Relaxed structures: BaSrCuGe

In BaSrCuGe, every Cu atom was replaced by Rh, Ag or Au. Each began in the structure of BaSrCuGe, and the atoms and the lattice relaxed within its symmetry.

BaSrCuGe (R3m), relaxed in optB88-vdW (VASP):
{"group": "R3m", "cell": {"a": 4.386, "c": 24.938}, "sites": [["Ba", "3a", 0, 0, 0.0005], ["Cu", "3a", 0, 0, 0.2449], ["Ge", "3a", 0, 0, 0.5799], ["Sr", "3a", 0, 0, 0.8324]]}

BaSrCuGe (R3m), relaxed in r2SCAN+SOC (our DFT code):
{"group": "R3m", "cell": {"a": 4.392, "c": 25.565}, "sites": [["Ba", "3a", 0, 0, 0.9973], ["Cu", "3a", 0, 0, 0.2452], ["Ge", "3a", 0, 0, 0.5799], ["Sr", "3a", 0, 0, 0.8354]]}

BaSrCuGe (R3m), relaxed in HSE06 (our DFT code):
{"group": "R3m", "cell": {"a": 4.465, "c": 25.498}, "sites": [["Ba", "3a", 0, 0, 0.9952], ["Cu", "3a", 0, 0, 0.2452], ["Ge", "3a", 0, 0, 0.5803], ["Sr", "3a", 0, 0, 0.8371]]}

BaSrCuGe (R3m), relaxed in HISS (our DFT code):
{"group": "R3m", "cell": {"a": 4.472, "c": 25.547}, "sites": [["Ba", "3a", 0, 0, 0.9943], ["Cu", "3a", 0, 0, 0.2451], ["Ge", "3a", 0, 0, 0.5802], ["Sr", "3a", 0, 0, 0.8382]]}

BaSrRhGe (R3m), relaxed in optB88-vdW (VASP):
{"group": "R3m", "cell": {"a": 4.359, "c": 25.026}, "sites": [["Ba", "3a", 0, 0, 0], ["Ge", "3a", 0, 0, 0.4215], ["Rh", "3a", 0, 0, 0.7525], ["Sr", "3a", 0, 0, 0.1682]]}

BaSrRhGe (R3m), relaxed in HSE06 (our DFT code):
{"group": "R3m", "cell": {"a": 4.334, "c": 25.877}, "sites": [["Ba", "3a", 0, 0, 0.9976], ["Ge", "3a", 0, 0, 0.5786], ["Rh", "3a", 0, 0, 0.248], ["Sr", "3a", 0, 0, 0.8336]]}

BaSrRhGe (R3m), relaxed in HISS (our DFT code):
{"group": "R3m", "cell": {"a": 4.325, "c": 25.933}, "sites": [["Ba", "3a", 0, 0, 0.0024], ["Ge", "3a", 0, 0, 0.4215], ["Rh", "3a", 0, 0, 0.7521], ["Sr", "3a", 0, 0, 0.1662]]}

BaSrAgGe (R3m), relaxed in PBEsol (our DFT code):
{"group": "R3m", "cell": {"a": 4.56, "c": 24.833}, "sites": [["Ag", "3a", 0, 0, 0.7559], ["Ba", "3a", 0, 0, 0.0022], ["Ge", "3a", 0, 0, 0.4187], ["Sr", "3a", 0, 0, 0.1653]]}

BaSrAgGe (R3m), relaxed in optB88-vdW (VASP):
{"group": "R3m", "cell": {"a": 4.627, "c": 24.646}, "sites": [["Ag", "3a", 0, 0, 0.7564], ["Ba", "3a", 0, 0, 0.0003], ["Ge", "3a", 0, 0, 0.4188], ["Sr", "3a", 0, 0, 0.1666]]}

BaSrAgGe (R3m), relaxed in r2SCAN+SOC (our DFT code):
{"group": "R3m", "cell": {"a": 4.624, "c": 25.479}, "sites": [["Ag", "3a", 0, 0, 0.2443], ["Ba", "3a", 0, 0, 0.9964], ["Ge", "3a", 0, 0, 0.5807], ["Sr", "3a", 0, 0, 0.8364]]}

BaSrAgGe (R3m), relaxed in HSE06 (our DFT code):
{"group": "R3m", "cell": {"a": 4.67, "c": 25.425}, "sites": [["Ag", "3a", 0, 0, 0.7557], ["Ba", "3a", 0, 0, 0.0051], ["Ge", "3a", 0, 0, 0.4189], ["Sr", "3a", 0, 0, 0.1625]]}

BaSrAgGe (R3m), relaxed in HISS (our DFT code):
{"group": "R3m", "cell": {"a": 4.676, "c": 25.508}, "sites": [["Ag", "3a", 0, 0, 0.2442], ["Ba", "3a", 0, 0, 0.9941], ["Ge", "3a", 0, 0, 0.581], ["Sr", "3a", 0, 0, 0.8385]]}

BaSrAuGe (R3m), relaxed in PBEsol (our DFT code):
{"group": "R3m", "cell": {"a": 4.514, "c": 24.905}, "sites": [["Au", "3a", 0, 0, 0.2434], ["Ba", "3a", 0, 0, 0.9985], ["Ge", "3a", 0, 0, 0.5816], ["Sr", "3a", 0, 0, 0.8343]]}

BaSrAuGe (R3m), relaxed in optB88-vdW (VASP):
{"group": "R3m", "cell": {"a": 4.584, "c": 24.727}, "sites": [["Au", "3a", 0, 0, 0.2427], ["Ba", "3a", 0, 0, 0.0002], ["Ge", "3a", 0, 0, 0.5819], ["Sr", "3a", 0, 0, 0.8329]]}

BaSrAuGe (R3m), relaxed in r2SCAN+SOC (our DFT code):
{"group": "R3m", "cell": {"a": 4.551, "c": 25.532}, "sites": [["Au", "3a", 0, 0, 0.7562], ["Ba", "3a", 0, 0, 0.0027], ["Ge", "3a", 0, 0, 0.4191], ["Sr", "3a", 0, 0, 0.1643]]}

BaSrAuGe (R3m), relaxed in HSE06 (our DFT code):
{"group": "R3m", "cell": {"a": 4.56, "c": 25.586}, "sites": [["Au", "3a", 0, 0, 0.2438], ["Ba", "3a", 0, 0, 0.9979], ["Ge", "3a", 0, 0, 0.5814], ["Sr", "3a", 0, 0, 0.8347]]}

BaSrAuGe (R3m), relaxed in HISS (our DFT code):
{"group": "R3m", "cell": {"a": 4.57, "c": 25.633}, "sites": [["Au", "3a", 0, 0, 0.7561], ["Ba", "3a", 0, 0, 0.0035], ["Ge", "3a", 0, 0, 0.4187], ["Sr", "3a", 0, 0, 0.1639]]}

BaSrAuGe (R3m), held on the lattice of BaSrCuGe, relaxed in r2SCAN (our DFT code):
{"group": "R3m", "cell": {"a": 4.391, "c": 25.565}, "sites": [["Au", "3a", 0, 0, 0.2431], ["Ba", "3a", 0, 0, 0.0018], ["Ge", "3a", 0, 0, 0.5815], ["Sr", "3a", 0, 0, 0.8314]]}

BaSrAuGe (R3m), held on the lattice of BaSrCuGe, relaxed in PBEsol (our DFT code):
{"group": "R3m", "cell": {"a": 4.322, "c": 25.026}, "sites": [["Au", "3a", 0, 0, 0.7578], ["Ba", "3a", 0, 0, 0.9969], ["Ge", "3a", 0, 0, 0.4171], ["Sr", "3a", 0, 0, 0.1704]]}

BaSrAuGe (R3m), held on the lattice of BaSrCuGe, relaxed in optB88-vdW (VASP):
{"group": "R3m", "cell": {"a": 4.387, "c": 24.925}, "sites": [["Au", "3a", 0, 0, 0.2412], ["Ba", "3a", 0, 0, 0.0046], ["Ge", "3a", 0, 0, 0.5834], ["Sr", "3a", 0, 0, 0.8286]]}

BaSrAuGe (R3m), held on the lattice of BaSrCuGe, relaxed in r2SCAN+SOC (our DFT code):
{"group": "R3m", "cell": {"a": 4.392, "c": 25.564}, "sites": [["Au", "3a", 0, 0, 0.2431], ["Ba", "3a", 0, 0, 0.0016], ["Ge", "3a", 0, 0, 0.5816], ["Sr", "3a", 0, 0, 0.8315]]}

BaSrAuGe (R3m), held on the lattice of BaSrCuGe, relaxed in HSE06 (our DFT code):
{"group": "R3m", "cell": {"a": 4.467, "c": 25.501}, "sites": [["Au", "3a", 0, 0, 0.7562], ["Ba", "3a", 0, 0, 0.0008], ["Ge", "3a", 0, 0, 0.4187], ["Sr", "3a", 0, 0, 0.1666]]}

BaSrAuGe (R3m), held on the lattice of BaSrCuGe, relaxed in HISS (our DFT code):
{"group": "R3m", "cell": {"a": 4.471, "c": 25.551}, "sites": [["Au", "3a", 0, 0, 0.7562], ["Ba", "3a", 0, 0, 0.0013], ["Ge", "3a", 0, 0, 0.4188], ["Sr", "3a", 0, 0, 0.1659]]}
